Relaxed structures: HfTaAl3C4

A uniaxial stress strained HfTaAl3C4 along [1-100]. Positive strain is tensile. The atoms and the rest of the lattice relaxed, so that the only stress is the imposed one.

HfTaAl3C4 (P-6m2), -1.6% uniaxial strain along [1-100], relaxed in PBEsol:
{"group": "Amm2", "cell": {"a": 21.754, "b": 3.309, "c": 5.611}, "sites": [["Al", "2a", 0, 0, 0.3349], ["Al", "2b", 0.5, 0, 0.665], ["Al", "4c", 0.0932, 0, 0.9986], ["Al", "4c", 0.407, 0, 0.0014], ["C", "2a", 0, 0, 0.9982], ["C", "2b", 0.5, 0, 0.0017], ["C", "4c", 0.1258, 0, 0.3338], ["C", "4c", 0.254, 0, 0.9999], ["C", "4c", 0.3752, 0, 0.6659], ["Hf", "4c", 0.1962, 0, 0.6648], ["Ta", "4c", 0.3072, 0, 0.3357]]}

HfTaAl3C4 (P-6m2), -0.8% uniaxial strain along [1-100], relaxed in PBEsol:
{"group": "Amm2", "cell": {"a": 21.715, "b": 3.301, "c": 5.656}, "sites": [["Al", "2a", 0, 0, 0.3342], ["Al", "2b", 0.5, 0, 0.6657], ["Al", "4c", 0.0932, 0, 0.9994], ["Al", "4c", 0.407, 0, 0.0006], ["C", "2a", 0, 0, 0.9992], ["C", "2b", 0.5, 0, 0.0007], ["C", "4c", 0.1258, 0, 0.3337], ["C", "4c", 0.254, 0, 0], ["C", "4c", 0.3752, 0, 0.6662], ["Hf", "4c", 0.1963, 0, 0.6658], ["Ta", "4c", 0.3073, 0, 0.3344]]}

HfTaAl3C4 (P-6m2), +0.8% uniaxial strain along [1-100], relaxed in PBEsol:
{"group": "Amm2", "cell": {"a": 21.639, "b": 3.284, "c": 5.748}, "sites": [["Al", "2a", 0, 0, 0.6677], ["Al", "2b", 0.5, 0, 0.3323], ["Al", "4c", 0.0934, 0, 0.9997], ["Al", "4c", 0.4069, 0, 0.0004], ["C", "2a", 0, 0, 0.9994], ["C", "2b", 0.5, 0, 0.0005], ["C", "4c", 0.1258, 0, 0.6671], ["C", "4c", 0.2542, 0, 0], ["C", "4c", 0.3754, 0, 0.3327], ["Hf", "4c", 0.1964, 0, 0.3325], ["Ta", "4c", 0.3074, 0, 0.6676]]}

HfTaAl3C4 (P-6m2), +1.6% uniaxial strain along [1-100], relaxed in PBEsol:
{"group": "Amm2", "cell": {"a": 21.602, "b": 3.277, "c": 5.793}, "sites": [["Al", "2a", 0, 0, 0.6687], ["Al", "2b", 0.5, 0, 0.3312], ["Al", "4c", 0.0934, 0, 0.9995], ["Al", "4c", 0.4069, 0, 0.0006], ["C", "2a", 0, 0, 0.999], ["C", "2b", 0.5, 0, 0.0009], ["C", "4c", 0.1258, 0, 0.6677], ["C", "4c", 0.2542, 0, 0], ["C", "4c", 0.3755, 0, 0.332], ["Hf", "4c", 0.1965, 0, 0.3319], ["Ta", "4c", 0.3074, 0, 0.6684]]}

HfTaAl3C4 (P-6m2), +1.6% uniaxial strain along [1-100], other dimensions held, relaxed in PBEsol:
{"group": "Amm2", "cell": {"a": 21.676, "b": 3.292, "c": 5.793}, "sites": [["Al", "2a", 0, 0, 0.6684], ["Al", "2b", 0.5, 0, 0.3316], ["Al", "4c", 0.0935, 0, 0.9997], ["Al", "4c", 0.4068, 0, 0.0003], ["C", "2a", 0, 0, 0.9994], ["C", "2b", 0.5, 0, 0.0006], ["C", "4c", 0.1259, 0, 0.6676], ["C", "4c", 0.2543, 0, 0], ["C", "4c", 0.3754, 0, 0.3322], ["Hf", "4c", 0.1966, 0, 0.3322], ["Ta", "4c", 0.3073, 0, 0.668]]}
